Relaxed structures: PdAg4Zn5

Films of PdAg4Zn5 with (101) faces were cut to different thicknesses. Each has the bulk's composition, and bare surfaces. Indices refer to the conventional cell of the ordered crystal (P4/mmm). On the cubic axes of the simpler crystal in which Pd and Ag aren't told apart, (101) is of the type {510}. The in-plane lattice was held at the bulk's, and all atoms relaxed.

PdAg4Zn5 (P4/mmm), relaxed in PBEsol:
{"group": "P4/mmm", "cell": {"a": 3.104, "c": 15.43}, "sites": [["Ag", "2g", 0, 0, 0.1951], ["Ag", "2g", 0, 0, 0.3983], ["Pd", "1a", 0, 0, 0], ["Zn", "1d", 0.5, 0.5, 0.5], ["Zn", "2h", 0.5, 0.5, 0.0923], ["Zn", "2h", 0.5, 0.5, 0.2967]]}

PdAg4Zn5 (P4/mmm), relaxed in r2SCAN+SOC:
{"group": "P4/mmm", "cell": {"a": 3.124, "c": 15.546}, "sites": [["Ag", "2g", 0, 0, 0.195], ["Ag", "2g", 0, 0, 0.3983], ["Pd", "1a", 0, 0, 0], ["Zn", "1d", 0.5, 0.5, 0.5], ["Zn", "2h", 0.5, 0.5, 0.0916], ["Zn", "2h", 0.5, 0.5, 0.2966]]}

The (101) surface of PdAg4Zn5 (P4/mmm), 6.0 Å film, relaxed in r2SCAN:
20
Lattice="15.8712 0 0 0 3.1239 0 0 0 18.4851" pbc="T T F"
Zn 0.58 1.562 6.443
Ag 9.41 0 6.964
Zn 4.457 1.562 7.106
Ag 12.294 0 7.287
Zn 7.301 1.562 7.396
Ag 2.375 0 7.66
Pd 15.076 0 7.81
Zn 10.678 1.562 8.749
Ag 5.67 0 8.84
Zn 13.463 1.562 9.152
Zn 0.647 1.562 9.333
Ag 8.44 0 9.645
Zn 3.432 1.562 9.736
Pd 14.906 0 10.676
Ag 11.735 0 10.825
Zn 6.809 1.562 11.089
Ag 1.816 0 11.198
Zn 9.653 1.562 11.379
Ag 4.7 0 11.521
Zn 13.531 1.562 12.042

The (101) surface of PdAg4Zn5 (P4/mmm), 6.0 Å film, relaxed in PBEsol:
20
Lattice="15.977 0 0 0 3.0801 0 0 0 18.4851" pbc="T T F"
Zn 0.529 1.54 6.425
Ag 9.516 0 7.031
Zn 4.439 1.54 7.114
Ag 12.359 0 7.353
Zn 7.416 1.54 7.468
Ag 2.338 0 7.619
Pd 15.133 0 7.818
Ag 5.723 0 8.798
Zn 10.749 1.54 8.826
Zn 13.544 1.54 9.191
Zn 0.661 1.54 9.294
Ag 8.481 0 9.687
Zn 3.456 1.54 9.659
Pd 15.049 0 10.667
Ag 11.867 0 10.866
Zn 6.789 1.54 11.017
Ag 1.845 0 11.132
Zn 9.765 1.54 11.372
Ag 4.688 0 11.454
Zn 13.675 1.54 12.06

The (101) surface of PdAg4Zn5 (P4/mmm), 9.1 Å film, relaxed in r2SCAN:
30
Lattice="15.8712 0 0 0 3.1239 0 0 0 21.504" pbc="T T F"
Zn 0.734 1.562 6.643
Ag 9.334 0 6.736
Ag 12.287 0 7.146
Zn 7.267 1.562 7.106
Zn 4.395 1.562 7.224
Pd 15.042 0 7.801
Ag 2.404 0 8.038
Zn 10.585 1.562 8.479
Ag 5.866 0 8.772
Zn 13.404 1.562 9.056
Zn 0.449 1.562 9.408
Ag 8.676 0 9.668
Zn 3.815 1.562 9.89
Ag 11.606 0 10.49
Pd 14.697 0 10.752
Zn 6.762 1.562 10.752
Ag 1.918 0 11.014
Zn 9.709 1.562 11.614
Ag 4.847 0 11.836
Zn 13.074 1.562 12.096
Zn 0.119 1.562 12.448
Ag 7.658 0 12.732
Zn 2.939 1.562 13.025
Ag 11.12 0 13.466
Pd 14.353 0 13.703
Zn 9.129 1.562 14.28
Ag 1.237 0 14.358
Zn 6.256 1.562 14.398
Ag 4.189 0 14.768
Zn 12.79 1.562 14.861

The (101) surface of PdAg4Zn5 (P4/mmm), 9.1 Å film, relaxed in PBEsol:
30
Lattice="15.977 0 0 0 3.0801 0 0 0 21.504" pbc="T T F"
Zn 0.707 1.54 6.649
Ag 9.513 0 6.783
Ag 12.373 0 7.173
Zn 4.349 1.54 7.298
Zn 7.519 1.54 7.477
Pd 15.101 0 7.8
Ag 2.351 0 8.07
Zn 10.694 1.54 8.554
Ag 5.844 0 8.809
Zn 13.476 1.54 9.075
Zn 0.422 1.54 9.396
Ag 8.716 0 9.675
Zn 3.81 1.54 9.921
Ag 11.718 0 10.521
Pd 14.795 0 10.752
Zn 6.807 1.54 10.752
Ag 1.895 0 10.983
Zn 9.804 1.54 11.583
Ag 4.898 0 11.829
Zn 13.192 1.54 12.108
Zn 0.138 1.54 12.429
Ag 7.77 0 12.695
Zn 2.92 1.54 12.95
Ag 11.263 0 13.434
Pd 14.49 0 13.704
Zn 6.094 1.54 14.027
Zn 9.265 1.54 14.206
Ag 1.241 0 14.331
Ag 4.101 0 14.721
Zn 12.907 1.54 14.855

The (101) surface of PdAg4Zn5 (P4/mmm), 12.1 Å film, relaxed in r2SCAN:
40
Lattice="15.8712 0 0 0 3.1239 0 0 0 24.5229" pbc="T T F"
Ag 9.33 0 6.617
Zn 0.777 1.562 6.57
Ag 12.371 0 7.056
Zn 4.561 1.562 7.196
Zn 7.303 1.562 7.318
Pd 15.152 0 7.813
Ag 2.496 0 7.85
Zn 10.608 1.562 8.296
Ag 5.803 0 8.957
Zn 13.477 1.562 8.991
Zn 0.571 1.562 9.436
Ag 8.682 0 9.532
Zn 3.572 1.562 9.847
Ag 11.643 0 10.262
Pd 14.712 0 10.744
Zn 6.926 1.562 10.887
Ag 1.822 0 11.25
Zn 9.814 1.562 11.457
Ag 4.839 0 11.709
Zn 13.001 1.562 11.999
Zn 15.807 1.562 12.524
Ag 8.097 0 12.814
Zn 3.123 1.562 13.066
Ag 11.114 0 13.273
Zn 6.01 1.562 13.636
Pd 14.096 0 13.779
Ag 1.294 0 14.261
Zn 9.365 1.562 14.676
Ag 4.255 0 14.991
Zn 12.366 1.562 15.087
Zn 15.33 1.562 15.532
Ag 7.133 0 15.566
Zn 2.328 1.562 16.227
Ag 10.44 0 16.673
Pd 13.656 0 16.709
Zn 5.634 1.562 17.205
Zn 8.375 1.562 17.327
Ag 0.566 0 17.467
Ag 3.607 0 17.906
Zn 12.16 1.562 17.953

The (101) surface of PdAg4Zn5 (P4/mmm), 12.1 Å film, relaxed in PBEsol:
40
Lattice="15.977 0 0 0 3.0801 0 0 0 24.5229" pbc="T T F"
Zn 0.729 1.54 6.603
Ag 9.397 0 6.691
Ag 12.402 0 7.121
Zn 4.554 1.54 7.282
Zn 7.388 1.54 7.447
Pd 15.181 0 7.832
Ag 2.458 0 7.871
Zn 10.653 1.54 8.379
Ag 5.844 0 9.005
Zn 13.519 1.54 9.027
Zn 0.554 1.54 9.425
Ag 8.713 0 9.589
Zn 3.568 1.54 9.845
Ag 11.711 0 10.311
Pd 14.807 0 10.744
Zn 6.964 1.54 10.942
Ag 1.809 0 11.234
Zn 9.889 1.54 11.489
Ag 4.836 0 11.689
Zn 13.093 1.54 12.007
Zn 15.907 1.54 12.515
Ag 8.187 0 12.834
Zn 3.134 1.54 13.034
Ag 11.214 0 13.289
Zn 6.059 1.54 13.581
Pd 14.193 0 13.779
Ag 1.312 0 14.212
Zn 9.455 1.54 14.678
Ag 4.31 0 14.934
Zn 12.469 1.54 15.098
Ag 7.179 0 15.518
Zn 15.481 1.54 15.496
Zn 2.37 1.54 16.144
Ag 10.565 0 16.652
Pd 13.818 0 16.691
Zn 5.635 1.54 17.076
Zn 8.469 1.54 17.241
Ag 0.621 0 17.402
Ag 3.626 0 17.832
Zn 12.294 1.54 17.92

The (101) surface of PdAg4Zn5 (P4/mmm), 12.1 Å film, relaxed in r2SCAN+SOC:
40
Lattice="15.8654 0 0 0 3.1238 0 0 0 24.5229" pbc="T T F"
Ag 9.327 0 6.618
Zn 0.779 1.562 6.572
Ag 12.366 0 7.058
Zn 4.556 1.562 7.199
Zn 7.302 1.562 7.323
Pd 15.146 0 7.813
Ag 2.494 0 7.857
Zn 10.604 1.562 8.297
Ag 5.8 0 8.956
Zn 13.471 1.562 8.99
Zn 0.571 1.562 9.438
Ag 8.679 0 9.533
Zn 3.573 1.562 9.85
Ag 11.639 0 10.263
Pd 14.704 0 10.743
Zn 6.924 1.562 10.885
Ag 1.822 0 11.25
Zn 9.81 1.562 11.458
Ag 4.84 0 11.711
Zn 12.995 1.562 12
Zn 15.802 1.562 12.522
Ag 8.092 0 12.812
Zn 3.122 1.562 13.065
Ag 11.11 0 13.273
Zn 6.008 1.562 13.638
Pd 14.093 0 13.78
Ag 1.293 0 14.26
Zn 9.359 1.562 14.672
Ag 4.253 0 14.99
Zn 12.361 1.562 15.085
Zn 15.326 1.562 15.532
Ag 7.132 0 15.567
Zn 2.328 1.562 16.226
Ag 10.438 0 16.666
Pd 13.651 0 16.709
Zn 5.629 1.562 17.2
Zn 8.376 1.562 17.324
Ag 0.566 0 17.465
Ag 3.605 0 17.905
Zn 12.153 1.562 17.951
